Crystal record: AlB6N4P3 (Cm)

The starting structure is that of BN (F-43m), with 1/7 of the B replaced by Al and 3/7 of the N replaced by P in one ordered arrangement.

We optimised the atoms and lattice with plane-wave PBEsol in VASP, keeping the symmetry. For comparison we relaxed it with the machine-learned potential PET-MAD-S 1.6.

Computing times, on virtual CPUs of a shared server
Method | k-points | One run
PBEsol (VASP) | 14×14×3 | 3 min on 6 CPUs
LAK (VASP) | 14×14×3 | 3.2 min on 16 CPUs
PET-MAD-S 1.6 | n/a | under 1 s on 1 CPU
One run is the wall time to compute the 14-atom cell from scratch, at fixed geometry with those k-points, plus any analysis of its bands, orbitals and charges, which differs between methods.

A machine-learned potential finds that this structure, once disturbed, distorts and gains at least 32 meV per atom. The density of states is a broadened average over interpolated bands, and can be 20% or more from the value at the Fermi level itself. The orbitals' densities at the program's own Fermi level add up to more than the PBEsol density of states. Two such values in three are over 10% too low, and some by half. The formation energy's elemental references include orthorhombic P.

The crystal is monoclinic, Cm (No. 8), with a = 8.992 Å, b = 2.600 Å, c = 10.416 Å, β = 97.3°. Its sites are B 2a (0.989, 0, 0.9786), 2a (0.505, 0, 0.1953), 2a (0.779, 0, 0.6596), 2a (0.246, 0, 0.8693), 2a (0.724, 0, 0.0713), 2a (0.502, 0, 0.7724); N 2a (0.549, 0, 0.0569), 2a (0.325, 0, 0.7410), 2a (0.805, 0, 0.9491), 2a (0.062, 0, 0.8498); Al 2a (0.335, 0, 0.4568); P 2a (0.061, 0, 0.3423), 2a (0.298, 0, 0.2046), 2a (0.569, 0, 0.6031).

At 0 K, PET-MAD-S 1.6 finds it unstable, with imaginary vibration in a supercell of 56 atoms (down to 207i cm⁻¹).

Property | PBEsol | PET-MAD-S 1.6
Formation energy (eV/atom) | −0.524 | −0.486
Volume per atom (Å³) | 8.63 | 9.33
Bulk modulus (GPa) | n/a | 120
Density of states within 0.4 eV of E_F (states/eV per atom) | 0.10 | n/a

It has no band gap in PBEsol.